Crystal record: HfPd4AuZn2 (R-3m)

This crystal was built from TiPd4AuZn2 (R-3m; itself made from TiPd2Zn by substitution) by replacing Ti by Hf.

How was it computed?
Structure relaxed by PBE in a DFT program. Relaxed separately: the machine-learned potential PET-MAD-S 1.6.

Computing times, on virtual CPUs of a shared Intel Xeon (Granite Rapids) server
Method | k-points | One run
PBE | 9×9×9 | 1.8 min on 1 CPU
r2SCAN+SOC | 9×9×9 | 17 min on 2 CPUs
PET-MAD-S 1.6 | n/a | under 1 s on 1 CPU
One run is the wall time to compute the 8-atom cell from scratch, at fixed geometry with those k-points, plus any analysis of its bands, orbitals and charges, which differs between methods.

A machine-learned potential finds that this structure, once disturbed, distorts and gains at least 37 meV per atom. The density of states is a broadened average over interpolated bands, and can be 20% or more from the value at the Fermi level itself.

Where are the atoms?
Trigonal, R-3m (No. 166, hexagonal axes), with a = 4.491 Å, c = 22.139 Å
Hf 3b (0, 0, 1/2)
Zn 6c (0, 0, 0.2521)
Pd 6c (0, 0, 0.3802), 6c (0, 0, 0.1262)
Au 3a (0, 0, 0)

What does the calculation predict?
Property | PBE | PET-MAD-S 1.6
Formation energy (eV/atom) | −0.514 | −0.539
Volume per atom (Å³) | 16.12 | 15.67
Density of states at E_F (states/eV per atom) | 0.51 | n/a

It has no band gap in PBE.

What is known of its stability?
At 0 K, PET-MAD-S 1.6 finds it unstable against strain.